Relaxed structures from a DFT study of Cl on O's site in ZrO2 (P42/nmc)

They can include metastable forms and reference structures, such as a clean host or a free molecule. Learned potentials proposed many of the starting structures, and made any amorphous part.

A periodic cell (ClO39Zr20, charge +1), relaxed in r2SCAN:
60
Lattice="3.6008 7.2017 -5.2272 3.6008 7.2017 5.2272 7.2017 -3.6008 -5.2272" pbc="T T T"
O 9.866 2.615 -8.055
O 8.15 4.512 -7.659
Zr 6.368 4.508 -6.581
Zr 9.925 4.503 -6.515
O 6.299 2.702 -5.524
O 9.922 2.711 -5.475
O 6.362 6.289 -5.533
O 9.884 6.302 -5.497
O 13.462 9.885 -5.486
O 8.112 0.98 -4.972
O 4.488 4.426 -4.966
O 8.102 4.517 -5.03
O 8.111 8.126 -5.045
O 11.671 8.082 -4.946
Zr 8.051 6.339 -3.985
Zr 11.706 9.887 -3.955
Zr 4.52 2.6 -3.939
Zr 8.084 2.801 -3.937
Zr 11.697 6.286 -3.892
Zr 8.105 9.913 -3.948
Zr 8.149 -0.575 -3.736
Zr 4.465 5.979 -3.726
O 6.333 -0.848 -2.87
O 2.721 2.647 -2.878
O 6.302 2.698 -2.893
O 9.885 2.756 -2.884
O 6.281 6.245 -2.859
O 9.848 6.25 -2.916
O 9.904 9.904 -2.9
O 6.34 9.982 -2.823
O 4.57 0.91 -2.434
O 8.033 4.488 -2.434
O 8.059 8.095 -2.431
O 8.133 0.959 -2.306
O 4.476 4.441 -2.298
O 11.671 8.024 -2.336
O 4.503 8.094 -2.255
O 8.135 11.78 -2.332
Zr 2.814 0.906 -1.433
Zr 9.79 4.499 -1.437
Zr 9.84 8.099 -1.354
Zr 6.311 0.901 -1.273
Zr 2.634 4.501 -1.253
Zr 6.299 4.501 -1.267
Zr 6.284 8.1 -1.284
Zr 6.37 11.702 -1.253
O 6.303 2.7 -0.258
O 6.314 6.299 -0.261
O 9.843 6.317 -0.315
O 2.725 2.717 -0.247
O 6.287 9.892 -0.242
O 8.092 4.48 0.182
O 8.099 8.085 0.199
Cl 0.891 0.898 0.338
O 4.527 4.516 0.286
O 4.501 8.103 0.301
Zr 8.158 6.263 1.246
Zr 4.511 6.315 1.334
O 6.357 6.349 2.321
O 4.503 8.103 2.899

A periodic cell (ClO39Zr20, charge -1), relaxed in r2SCAN:
60
Lattice="3.6008 7.2017 -5.2272 3.6008 7.2017 5.2272 7.2017 -3.6008 -5.2272" pbc="T T T"
O 9.625 2.633 -7.914
O 8.01 4.539 -7.704
Zr 9.757 4.501 -6.569
Zr 6.306 4.598 -6.522
O 5.883 2.745 -5.834
O 6.607 6.377 -5.626
O 9.867 6.199 -5.391
O 13.461 9.898 -5.359
O 10.04 2.795 -5.34
O 7.823 1.266 -5.142
O 8.038 4.4 -5.078
O 8.181 8.241 -5.069
O 4.534 4.624 -5.008
O 11.689 8.009 -4.965
Cl 4.677 8.096 -4.692
Zr 4.586 2.686 -4.07
Zr 11.59 9.896 -4.07
Zr 8.02 6.324 -3.966
Zr 8.143 -0.351 -3.927
Zr 8.374 2.788 -3.792
Zr 11.752 6.269 -3.764
Zr 7.825 9.933 -3.824
Zr 4.234 6.026 -3.573
O 6.355 2.982 -3.166
O 9.825 9.685 -3.128
O 6.229 6.027 -3.011
O 2.835 2.588 -2.903
O 9.829 6.345 -2.864
O 6.416 -0.952 -2.772
O 10.13 2.898 -2.667
O 6.089 9.793 -2.683
O 4.707 0.927 -2.48
O 7.902 8.009 -2.461
O 8.189 4.544 -2.421
O 8.125 11.66 -2.414
O 8.077 1.11 -2.348
O 4.355 4.454 -2.285
O 11.706 7.906 -2.299
O 4.413 7.661 -2.031
Zr 2.893 0.982 -1.465
Zr 9.805 8.109 -1.456
Zr 6.299 4.472 -1.436
Zr 9.868 4.573 -1.289
Zr 6.342 11.758 -1.291
Zr 6.332 0.771 -1.193
Zr 6.209 8.131 -1.166
Zr 2.582 4.585 -1.108
O 6.639 2.675 -0.546
O 6.341 6.227 -0.309
O 2.619 2.763 -0.194
O 9.967 6.393 -0.189
O 6.378 9.981 -0.228
O 4.726 4.356 0.177
O 8.194 4.548 0.208
O 8.044 8.05 0.189
O 4.726 8.085 0.5
Zr 4.557 6.121 1.227
Zr 8.172 6.305 1.276
O 6.307 6.439 2.318
O 4.547 8.411 3.131

A periodic cell (ClO39Zr20, atomic moments summing to 0.7 μB), relaxed in r2SCAN:
60
Lattice="3.6008 7.2017 -5.2272 3.6008 7.2017 5.2272 7.2017 -3.6008 -5.2272" pbc="T T T"
O 9.652 2.611 -7.939
O 8.033 4.518 -7.702
Zr 9.777 4.476 -6.534
Zr 6.301 4.578 -6.549
O 5.932 2.747 -5.775
O 6.606 6.348 -5.641
O 10.02 2.705 -5.353
O 9.885 6.225 -5.405
O 13.467 9.933 -5.361
O 7.872 1.219 -5.111
O 8.068 4.41 -5.074
O 8.168 8.219 -5.069
O 4.487 4.598 -4.988
O 11.734 8.03 -4.965
Cl 4.729 8.078 -4.734
Zr 4.573 2.662 -4.051
Zr 11.597 9.925 -4.065
Zr 8.02 6.321 -3.977
Zr 8.112 -0.4 -3.91
Zr 8.302 2.803 -3.799
Zr 11.719 6.268 -3.787
Zr 7.888 9.908 -3.827
Zr 4.271 6.042 -3.58
O 6.333 2.983 -3.124
O 9.839 9.717 -3.074
O 6.25 6.069 -2.979
O 2.802 2.664 -2.87
O 9.825 6.317 -2.858
O 6.388 -0.951 -2.776
O 10.069 2.838 -2.716
O 6.137 9.843 -2.715
O 4.691 0.957 -2.483
O 7.931 8.028 -2.459
O 8.089 1.09 -2.355
O 8.172 4.533 -2.421
O 8.098 11.683 -2.398
O 4.381 4.488 -2.254
O 11.663 7.916 -2.321
O 4.411 7.708 -2.081
Zr 2.894 0.982 -1.462
Zr 6.31 4.485 -1.391
Zr 9.793 8.11 -1.423
Zr 9.875 4.573 -1.326
Zr 6.342 0.788 -1.212
Zr 2.555 4.536 -1.222
Zr 6.212 8.125 -1.206
Zr 6.341 11.759 -1.217
O 6.595 2.671 -0.501
O 6.318 6.262 -0.297
O 2.645 2.804 -0.174
O 9.983 6.358 -0.192
O 6.377 9.944 -0.223
O 8.143 4.557 0.18
O 8.079 8.043 0.178
O 4.712 4.39 0.252
O 4.663 8.098 0.44
Zr 4.57 6.182 1.237
Zr 8.165 6.299 1.272
O 6.331 6.447 2.314
O 4.55 8.348 3.07

A periodic cell (ClO39Zr20, charge +1), relaxed in r2SCAN:
60
Lattice="3.6008 7.2017 -5.2272 3.6008 7.2017 5.2272 7.2017 -3.6008 -5.2272" pbc="T T T"
O 9.726 2.572 -7.97
O 8.112 4.516 -7.67
Zr 6.347 4.481 -6.562
Zr 9.882 4.507 -6.494
O 6.587 6.292 -5.695
O 6.26 2.682 -5.541
O 9.89 6.307 -5.471
O 9.97 2.718 -5.412
O 13.499 9.913 -5.398
O 8.144 8.165 -5.064
O 8.129 1.028 -4.959
O 4.533 4.496 -4.969
O 8.131 4.472 -5.014
O 11.699 8.093 -4.928
Zr 4.553 2.614 -4.004
Zr 8.032 6.343 -4.02
Zr 11.645 9.944 -3.992
Zr 8.13 2.806 -3.87
Zr 11.684 6.299 -3.856
Zr 8.059 9.918 -3.949
Zr 8.095 -0.579 -3.817
Zr 4.313 5.998 -3.633
O 2.757 2.597 -2.95
O 6.265 6.13 -2.97
O 6.31 2.769 -2.908
O 9.829 6.246 -2.887
O 9.889 9.838 -2.902
O 6.279 9.931 -2.861
O 6.36 -0.928 -2.832
O 9.924 2.735 -2.814
O 4.653 0.905 -2.483
O 8.023 8.055 -2.454
O 8.094 4.474 -2.397
O 8.13 0.951 -2.319
O 4.426 4.438 -2.28
O 4.457 7.879 -2.255
O 11.661 7.898 -2.284
O 8.139 11.75 -2.343
Zr 2.869 0.921 -1.509
Zr 9.845 4.52 -1.394
Zr 9.813 8.075 -1.38
Zr 6.298 4.515 -1.328
Zr 6.252 8.116 -1.303
Zr 6.379 11.745 -1.255
Zr 6.338 0.903 -1.249
Zr 2.608 4.522 -1.216
O 2.734 2.73 -0.282
O 6.358 2.719 -0.277
O 6.282 6.305 -0.334
O 6.355 9.914 -0.296
O 9.991 6.304 -0.241
O 8.11 4.525 0.178
O 8.12 8.049 0.162
Cl 1.11 0.823 0.345
O 4.545 4.508 0.294
O 4.522 8.14 0.285
Zr 4.516 6.33 1.294
Zr 8.173 6.278 1.272
O 6.362 6.42 2.23
O 4.509 8.132 2.896

A periodic cell (ClO95Zr48, charge +1), relaxed in r2SCAN:
144
Lattice="0 -7.2017 10.4544 7.2017 -10.8025 0 7.2017 10.8025 0" pbc="T T T"
O 4.472 0.904 0.214
O 8.1 0.903 0.239
O 11.726 0.902 0.214
O 8.105 4.458 0.233
O 4.499 -6.291 0.252
O 8.105 -6.193 0.268
O 4.497 -2.705 0.254
O 8.095 -2.654 0.253
O 11.702 -2.704 0.255
O 4.497 4.507 0.253
O 8.093 8 0.259
Cl 0.891 0.898 0.359
Zr 4.504 -4.5 1.294
Zr 11.7 -4.5 1.296
Zr 8.102 -4.387 1.312
Zr 4.483 -0.896 1.262
Zr 8.099 -0.871 1.31
Zr 11.716 -0.894 1.261
Zr 4.487 2.701 1.264
Zr 8.106 2.679 1.306
Zr 11.726 2.703 1.263
Zr 8.102 6.188 1.299
Zr 8.112 -7.756 1.478
Zr 0.897 -1.245 1.483
O 2.692 -4.509 2.328
O 6.308 -4.492 2.341
O 9.896 -4.488 2.339
O 6.285 -0.887 2.321
O 9.917 -0.885 2.321
O 6.288 2.686 2.311
O 9.917 2.684 2.312
O 6.311 6.293 2.324
O 6.303 -8.024 2.364
O 9.911 -8.026 2.373
O 2.705 -0.977 2.365
O 13.496 -0.974 2.368
O 4.461 0.897 2.837
O 11.743 0.905 2.836
O 8.103 4.475 2.846
O 4.489 -6.279 2.865
O 8.105 -6.243 2.93
O 0.9 -2.756 2.933
O 4.513 -2.727 2.873
O 8.101 -2.672 2.853
O 11.695 -2.726 2.871
O 8.101 0.9 2.859
O 4.512 4.529 2.865
O 8.103 -9.912 2.99
Zr 6.314 -9.911 3.939
Zr 2.703 -6.307 3.902
Zr 6.25 -6.284 3.948
Zr 6.301 -2.684 3.903
Zr 9.903 -2.687 3.901
Zr 2.689 0.891 3.941
Zr 6.277 0.906 3.882
Zr 9.928 0.904 3.882
Zr 6.302 4.498 3.9
Zr 9.958 -6.288 3.952
Zr 2.752 -2.719 3.958
Zr 13.45 -2.717 3.959
O 6.296 -0.89 4.931
O 9.915 -0.891 4.93
O 6.28 2.699 4.923
O 9.919 2.699 4.923
O 6.31 -11.71 4.971
O 6.305 -8.101 4.963
O 9.892 -8.103 4.966
O 2.718 -4.521 4.954
O 6.29 -4.475 4.956
O 9.916 -4.477 4.957
O 13.483 -4.52 4.95
O 2.688 -0.909 4.97
O 4.505 -9.907 5.464
O 8.098 -9.909 5.548
O 4.529 -6.303 5.458
O 8.098 -6.287 5.504
O 11.669 -6.301 5.459
O 0.9 -2.723 5.52
O 4.487 -2.691 5.47
O 8.106 -2.684 5.465
O 11.721 -2.69 5.471
O 4.493 0.895 5.463
O 8.101 0.913 5.473
O 8.098 4.496 5.467
Zr 8.097 -11.72 6.547
Zr 4.53 -8.115 6.499
Zr 8.103 -8.098 6.532
Zr 11.672 -8.113 6.497
Zr 0.897 -4.523 6.542
Zr 4.525 -4.494 6.506
Zr 8.1 -4.478 6.514
Zr 11.674 -4.492 6.507
Zr 4.495 -0.891 6.524
Zr 8.103 -0.884 6.506
Zr 11.704 -0.89 6.526
Zr 8.1 2.705 6.518
O 2.724 -8.051 7.526
O 2.727 -4.545 7.546
O 13.474 -4.543 7.543
O 6.302 -0.892 7.54
O 9.899 -0.888 7.544
O 6.273 2.755 7.526
O 6.293 -11.71 7.577
O 9.907 -11.707 7.573
O 6.309 -8.124 7.57
O 9.893 -8.125 7.572
O 6.314 -4.478 7.558
O 9.885 -4.478 7.559
O 4.565 -6.296 8.038
O 11.632 -6.295 8.037
O 8.101 -13.541 8.125
O 4.495 -9.901 8.077
O 8.1 -9.924 8.131
O 0.898 -6.296 8.108
O 8.1 -6.305 8.099
O 4.504 -2.704 8.075
O 8.1 -2.679 8.088
O 11.7 -2.705 8.079
O 4.5 0.903 8.072
O 8.098 0.946 8.097
Zr 2.805 -6.3 9.028
Zr 13.391 -6.298 9.026
Zr 6.281 -13.482 9.139
Zr 2.709 -9.916 9.126
Zr 6.295 -9.894 9.133
Zr 9.908 -9.894 9.132
Zr 6.325 -6.302 9.142
Zr 9.875 -6.302 9.144
Zr 2.716 -2.681 9.137
Zr 6.298 -2.708 9.118
Zr 9.9 -2.707 9.12
Zr 6.288 0.886 9.124
O 6.263 -15.276 10.145
O 2.735 -8.127 10.139
O 13.469 -8.129 10.138
O 6.29 -11.681 10.184
O 9.913 -11.681 10.181
O 6.281 -8.09 10.178
O 9.919 -8.092 10.181
O 2.717 -4.473 10.154
O 6.28 -4.507 10.168
O 9.918 -4.508 10.168
O 6.288 -0.918 10.158
O 9.907 -0.916 10.161

A periodic cell (ClO95Zr48, charge -1), relaxed in r2SCAN:
144
Lattice="0 -7.2017 10.4544 7.2017 -10.8025 0 7.2017 10.8025 0" pbc="T T T"
O 7.813 -6.112 0.147
O 4.451 0.935 0.232
O 11.628 0.88 0.226
O 4.667 4.428 0.159
O 4.359 -6.302 0.294
O 11.701 -2.77 0.295
O 8.049 -2.746 0.253
O 4.355 -2.626 0.3
O 8.109 0.825 0.272
O 8.107 4.471 0.262
O 8.049 8.05 0.289
Cl 7.827 -9.813 0.447
Zr 11.693 -4.637 1.261
Zr 4.545 -4.473 1.292
Zr 8.161 -0.965 1.31
Zr 11.769 -0.954 1.263
Zr 4.574 -0.839 1.291
Zr 8.111 2.646 1.29
Zr 4.42 2.744 1.34
Zr 11.803 2.693 1.266
Zr 8.113 6.224 1.294
Zr 8.321 -7.605 1.398
Zr 8.302 -4.491 1.397
Zr 1.053 -1.164 1.528
O 6.417 -7.991 2.324
O 2.696 -4.535 2.341
O 6.372 -4.505 2.263
O 13.555 -0.978 2.299
O 6.341 -0.93 2.327
O 9.939 -0.852 2.336
O 6.288 2.665 2.295
O 9.948 2.675 2.321
O 6.305 6.29 2.324
O 2.845 -1.063 2.424
O 9.915 -8.26 2.514
O 10.041 -4.31 2.478
O 11.806 0.92 2.842
O 4.543 4.477 2.836
O 4.524 -6.29 2.881
O 4.57 -2.834 2.912
O 0.952 -2.748 2.931
O 8.161 -2.674 2.874
O 11.749 -2.56 2.921
O 4.528 0.826 2.88
O 8.13 0.918 2.885
O 8.118 4.451 2.866
O 8.151 -6.162 2.956
O 8.186 -10.213 3.052
Zr 6.382 -9.937 3.913
Zr 2.727 -6.329 3.877
Zr 6.284 -6.326 3.927
Zr 9.991 -6.275 3.937
Zr 6.363 -2.72 3.892
Zr 9.974 -2.66 3.938
Zr 13.504 -2.705 3.922
Zr 6.332 0.894 3.902
Zr 9.982 0.919 3.855
Zr 6.336 4.5 3.912
Zr 2.808 -2.756 3.967
Zr 2.754 0.88 4.005
O 6.342 -11.713 4.95
O 6.37 -8.133 4.942
O 6.333 -4.501 4.933
O 13.499 -4.506 4.924
O 6.288 -0.917 4.935
O 6.258 2.693 4.91
O 9.922 2.692 4.95
O 9.919 -8.081 5.01
O 2.742 -4.567 4.979
O 9.914 -4.482 4.998
O 2.729 -0.964 5.02
O 9.91 -0.841 4.961
O 11.702 -6.287 5.441
O 4.535 -9.903 5.467
O 4.577 -6.333 5.481
O 8.116 -6.299 5.516
O 0.921 -2.741 5.507
O 4.506 -2.731 5.497
O 8.12 -2.683 5.481
O 11.695 -2.681 5.483
O 4.481 0.879 5.506
O 8.049 0.92 5.507
O 8.077 4.487 5.486
O 8.167 -9.914 5.561
Zr 8.108 -11.737 6.533
Zr 4.508 -8.133 6.519
Zr 8.103 -8.093 6.537
Zr 11.652 -8.103 6.497
Zr 0.885 -4.52 6.549
Zr 4.503 -4.527 6.521
Zr 8.103 -4.485 6.514
Zr 11.629 -4.486 6.51
Zr 4.485 -0.93 6.545
Zr 8.091 -0.888 6.517
Zr 11.66 -0.884 6.537
Zr 8.085 2.7 6.542
O 6.287 -11.737 7.526
O 13.45 -4.553 7.491
O 6.304 -4.494 7.545
O 6.256 2.783 7.49
O 9.889 -11.722 7.615
O 9.884 -8.179 7.597
O 6.298 -8.135 7.559
O 2.709 -8.04 7.569
O 2.714 -4.559 7.582
O 9.864 -4.507 7.584
O 6.302 -0.913 7.552
O 9.871 -0.828 7.563
O 11.573 -6.318 8.008
O 8.09 -13.573 8.094
O 8.078 -9.954 8.136
O 4.469 -9.877 8.091
O 4.536 -6.306 8.078
O 8.091 -6.35 8.106
O 4.475 -2.71 8.082
O 8.112 -2.686 8.082
O 11.627 -2.691 8.057
O 4.496 0.874 8.099
O 8.069 0.978 8.126
O 0.871 -6.291 8.152
Zr 13.329 -6.302 9.001
Zr 6.236 -13.459 9.095
Zr 6.282 -9.895 9.131
Zr 9.892 -9.918 9.126
Zr 2.759 -6.298 9.072
Zr 6.325 -6.313 9.147
Zr 6.302 -2.739 9.111
Zr 2.679 -9.887 9.17
Zr 9.855 -6.33 9.188
Zr 2.687 -2.688 9.174
Zr 9.879 -2.718 9.172
Zr 6.268 0.863 9.16
O 6.023 -15.269 10.025
O 5.951 -11.655 10.06
O 13.308 -8.122 10.06
O 6.426 -4.549 10.13
O 9.944 -11.705 10.222
O 9.881 -8.159 10.194
O 6.243 -8.106 10.183
O 2.564 -8.048 10.209
O 2.608 -4.483 10.222
O 9.824 -4.533 10.165
O 6.314 -0.935 10.152
O 9.836 -0.886 10.158

A periodic cell (ClO95Zr48, atomic moments summing to 0.7 μB), relaxed in r2SCAN:
144
Lattice="0 -7.2017 10.4544 7.2017 -10.8025 0 7.2017 10.8025 0" pbc="T T T"
O 7.959 -6.075 0.154
O 11.725 0.9 0.24
O 4.465 0.969 0.23
O 4.503 -6.338 0.276
O 4.46 -2.689 0.296
O 8.081 -2.678 0.27
O 11.735 -2.704 0.293
O 8.106 0.867 0.274
O 4.593 4.507 0.252
O 8.112 4.472 0.267
O 8.157 8.024 0.3
Cl 0.974 0.893 0.432
Zr 4.504 -4.499 1.294
Zr 11.687 -4.503 1.319
Zr 4.456 -0.851 1.257
Zr 8.07 -0.898 1.341
Zr 11.673 -0.894 1.287
Zr 8.074 2.672 1.321
Zr 11.766 2.696 1.328
Zr 4.387 2.751 1.329
Zr 8.091 6.203 1.322
Zr 8.185 -7.661 1.361
Zr 8.132 -4.403 1.365
Zr 0.822 -1.231 1.586
O 6.312 -4.517 2.336
O 6.269 -0.928 2.337
O 6.243 2.664 2.325
O 9.915 2.653 2.324
O 6.367 -8.078 2.395
O 2.677 -4.56 2.355
O 9.899 -4.438 2.392
O 2.711 -1.084 2.351
O 13.405 -1.065 2.42
O 9.897 -0.902 2.351
O 6.293 6.227 2.351
O 9.84 -8.263 2.47
O 4.496 -6.33 2.878
O 8.1 -6.214 2.928
O 4.508 -2.812 2.91
O 11.671 -2.784 2.918
O 8.089 -2.674 2.889
O 4.452 0.804 2.874
O 8.076 0.885 2.889
O 11.734 0.883 2.863
O 8.084 4.422 2.88
O 4.456 4.471 2.879
O 0.864 -2.803 2.97
O 8.067 -10.254 3.074
Zr 2.693 -6.325 3.905
Zr 6.262 -6.326 3.946
Zr 6.282 -2.71 3.92
Zr 9.891 -2.711 3.94
Zr 6.25 0.877 3.9
Zr 9.904 0.897 3.907
Zr 6.278 4.465 3.917
Zr 6.293 -9.932 3.97
Zr 9.907 -6.318 3.972
Zr 2.744 -2.747 3.959
Zr 13.419 -2.739 4.002
Zr 2.664 0.868 3.977
O 9.912 2.686 4.935
O 6.282 -11.732 5.014
O 6.317 -8.127 4.989
O 9.871 -8.12 5.013
O 13.446 -4.557 4.976
O 2.708 -4.548 4.978
O 6.299 -4.506 4.963
O 9.898 -4.511 4.986
O 2.69 -0.963 4.998
O 6.281 -0.909 4.955
O 9.909 -0.9 4.962
O 6.269 2.668 4.95
O 4.498 -9.915 5.486
O 4.533 -6.321 5.47
O 8.091 -6.311 5.517
O 11.664 -6.332 5.486
O 0.868 -2.75 5.531
O 4.5 -2.716 5.499
O 8.106 -2.7 5.495
O 11.692 -2.712 5.507
O 4.468 0.877 5.498
O 8.107 0.898 5.507
O 8.077 4.482 5.497
O 8.107 -9.923 5.582
Zr 4.529 -8.126 6.519
Zr 11.674 -8.133 6.529
Zr 4.533 -4.525 6.516
Zr 8.101 -4.498 6.531
Zr 11.674 -4.523 6.534
Zr 8.109 -0.902 6.532
Zr 8.095 2.69 6.545
Zr 8.098 -11.751 6.556
Zr 8.101 -8.114 6.563
Zr 0.903 -4.535 6.567
Zr 4.505 -0.92 6.55
Zr 11.694 -0.906 6.555
O 2.722 -7.992 7.518
O 6.297 -11.72 7.587
O 9.901 -11.693 7.602
O 6.305 -8.131 7.588
O 9.897 -8.142 7.603
O 2.738 -4.543 7.568
O 6.316 -4.461 7.569
O 9.882 -4.5 7.581
O 13.47 -4.528 7.568
O 6.315 -0.877 7.563
O 9.888 -0.86 7.579
O 6.275 2.752 7.564
O 8.113 -13.544 8.104
O 4.486 -9.89 8.09
O 4.59 -6.279 8.051
O 8.103 -6.316 8.117
O 11.646 -6.295 8.075
O 4.503 -2.675 8.101
O 8.112 -2.676 8.11
O 11.671 -2.692 8.091
O 4.513 0.901 8.117
O 8.111 0.984 8.136
O 8.094 -9.926 8.161
O 0.896 -6.275 8.153
Zr 2.822 -6.292 9.034
Zr 6.275 -13.474 9.146
Zr 9.905 -9.892 9.146
Zr 13.41 -6.291 9.079
Zr 2.716 -2.644 9.147
Zr 2.718 -9.926 9.18
Zr 6.273 -9.887 9.156
Zr 6.338 -6.289 9.17
Zr 9.878 -6.301 9.173
Zr 6.306 -2.703 9.151
Zr 9.899 -2.727 9.156
Zr 6.303 0.907 9.163
O 2.833 -8.094 10.091
O 6.316 -15.287 10.17
O 6.132 -11.656 10.161
O 9.962 -11.678 10.226
O 6.255 -8.08 10.202
O 9.931 -8.107 10.202
O 13.514 -8.114 10.202
O 6.378 -4.508 10.169
O 9.882 -4.521 10.184
O 2.663 -4.411 10.202
O 6.338 -0.893 10.178
O 9.938 -0.933 10.192

A periodic cell (ClO39Zr20, charge -1), relaxed in r2SCAN:
60
Lattice="3.6008 7.2017 -5.2272 3.6008 7.2017 5.2272 7.2017 -3.6008 -5.2272" pbc="T T T"
O 9.963 2.638 -8.197
O 8.175 4.552 -7.686
Zr 9.978 4.518 -6.589
Zr 6.39 4.571 -6.592
O 10.038 2.714 -5.617
O 9.893 6.299 -5.558
O 6.262 2.761 -5.498
O 6.258 6.345 -5.45
O 8.221 4.524 -5.158
O 8.098 1.032 -4.966
O 8.074 8.13 -4.999
O 11.523 8.137 -4.893
Zr 7.923 2.885 -3.958
Zr 8.015 6.249 -4.009
Zr 11.781 9.972 -3.99
Zr 4.588 2.807 -3.89
Zr 11.699 6.334 -3.934
Zr 8.194 9.898 -3.925
Zr 8.212 -0.589 -3.747
Zr 4.762 5.935 -3.742
O 9.832 2.821 -3.026
O 9.821 6.278 -2.965
O 6.317 -0.784 -2.946
O 2.705 2.716 -2.866
O 9.95 10.02 -2.87
O 6.414 10.105 -2.857
O 6.303 2.526 -2.785
O 6.394 6.481 -2.684
O 7.982 4.51 -2.468
O 4.506 0.91 -2.371
O 8.111 8.284 -2.361
O 8.114 0.903 -2.305
O 4.5 4.438 -2.266
O 11.665 8.082 -2.33
O 4.582 8.33 -2.273
O 8.15 11.903 -2.323
Zr 9.756 4.558 -1.516
Zr 2.769 0.952 -1.406
Zr 6.311 0.922 -1.26
Zr 2.628 4.508 -1.286
Zr 9.86 8.162 -1.336
Zr 6.35 11.752 -1.326
Zr 6.298 4.557 -1.206
Zr 6.323 8.168 -1.226
O 9.524 2.749 -0.485
O 9.741 6.383 -0.391
O 6.119 9.976 -0.27
O 2.586 2.704 -0.229
O 6.255 2.749 -0.239
O 6.24 6.355 -0.194
O 8.017 4.591 0.19
O 7.819 11.709 0.193
O 4.495 4.503 0.299
O 4.483 8.132 0.304
O 8.046 8.201 0.258
Cl 0.611 0.845 0.373
Zr 4.483 6.326 1.308
Zr 8.133 6.379 1.268
O 6.344 6.371 2.376
O 4.484 8.131 2.893

A periodic cell (ClO39Zr20, charge -1), relaxed in r2SCAN:
60
Lattice="3.6008 7.2017 -5.2272 3.6008 7.2017 5.2272 7.2017 -3.6008 -5.2272" pbc="T T T"
O 9.57 2.485 -7.868
O 8.029 4.583 -7.71
Zr 6.335 4.373 -6.498
Zr 9.831 4.506 -6.523
Zr 9.955 8.07 -6.307
O 6.716 6.264 -5.879
O 6.31 2.569 -5.481
O 9.979 2.783 -5.396
O 13.399 9.875 -5.406
O 6.423 -0.8 -5.334
O 9.861 6.232 -5.343
O 8.083 4.398 -5.046
O 4.582 4.569 -5.049
O 8.221 8.098 -5.016
O 8.377 0.917 -4.723
O 11.493 8.155 -4.726
Zr 4.531 2.673 -3.998
Zr 7.971 6.275 -4.035
Zr 8.088 9.924 -4.046
Zr 11.652 10.161 -4.037
Zr 8.146 2.75 -3.832
Zr 11.595 6.335 -3.782
Zr 7.986 -0.75 -3.674
Zr 4.129 6.134 -3.683
O 6.167 6.025 -3.169
O 2.719 2.514 -3.071
O 6.31 2.904 -2.956
O 9.903 9.792 -2.855
O 6.306 9.978 -2.906
O 9.949 2.725 -2.792
O 9.745 6.269 -2.782
O 6.306 -0.785 -2.567
O 4.736 1.037 -2.5
O 7.921 8.014 -2.494
O 4.311 4.44 -2.402
O 8.118 4.484 -2.416
O 8.236 11.785 -2.437
O 4.438 7.975 -2.317
O 8.12 0.96 -2.188
O 11.633 7.682 -2.04
Zr 2.907 0.906 -1.638
Zr 6.218 4.559 -1.456
Zr 9.7 8.048 -1.431
Zr 6.486 11.785 -1.382
Zr 9.83 4.555 -1.309
Zr 6.225 8.237 -1.278
Zr 2.608 4.516 -1.133
O 5.983 6.366 -0.568
O 3.022 2.659 -0.448
O 6.277 2.797 -0.28
O 6.355 10.045 -0.329
O 7.907 4.696 0.042
O 8.02 8.055 0.112
Cl 1.295 0.839 0.245
O 4.53 8.238 0.246
O 4.48 4.549 0.256
Zr 4.546 6.407 1.204
Zr 8.311 6.292 1.316
O 6.399 6.595 2.014
O 4.455 8.132 2.872

A periodic cell (ClO39Zr20, charge +1), relaxed in HSE06:
60
Lattice="3.6008 7.2017 -5.2272 3.6008 7.2017 5.2272 7.2017 -3.6008 -5.2272" pbc="T T T"
O 9.867 2.609 -8.071
O 8.15 4.512 -7.645
Zr 6.368 4.511 -6.582
Zr 9.925 4.502 -6.513
O 6.299 2.702 -5.539
O 9.921 2.707 -5.489
O 6.368 6.289 -5.55
O 9.886 6.304 -5.51
O 13.462 9.883 -5.498
O 8.118 0.984 -4.952
O 8.102 4.517 -5.017
O 8.107 8.125 -5.032
O 4.483 4.423 -4.947
O 11.671 8.082 -4.929
Zr 8.052 6.336 -3.984
Zr 11.703 9.89 -3.956
Zr 4.519 2.596 -3.937
Zr 8.085 2.808 -3.935
Zr 11.699 6.285 -3.888
Zr 8.108 9.913 -3.949
Zr 8.15 -0.564 -3.729
Zr 4.466 5.965 -3.717
O 6.334 -0.84 -2.884
O 2.723 2.64 -2.89
O 6.301 2.698 -2.908
O 9.884 2.762 -2.898
O 6.278 6.24 -2.877
O 9.847 6.247 -2.928
O 9.905 9.905 -2.913
O 6.339 9.989 -2.838
O 4.567 0.911 -2.415
O 8.037 4.484 -2.416
O 8.06 8.094 -2.418
O 8.132 0.955 -2.296
O 4.478 4.445 -2.29
O 11.67 8.021 -2.319
O 8.136 11.784 -2.317
O 4.505 8.093 -2.242
Zr 2.807 0.901 -1.437
Zr 9.793 4.498 -1.439
Zr 9.84 8.097 -1.354
Zr 6.311 0.901 -1.27
Zr 2.634 4.499 -1.258
Zr 6.3 4.502 -1.266
Zr 6.285 8.098 -1.283
Zr 6.372 11.705 -1.256
O 2.726 2.719 -0.262
O 6.303 2.7 -0.273
O 6.312 6.299 -0.277
O 9.834 6.316 -0.33
O 6.287 9.894 -0.258
O 8.094 4.481 0.197
O 8.1 8.084 0.213
Cl 0.891 0.899 0.342
O 4.528 4.515 0.3
O 4.501 8.104 0.313
Zr 8.153 6.265 1.247
Zr 4.513 6.318 1.335
O 6.358 6.352 2.306
O 4.501 8.102 2.907
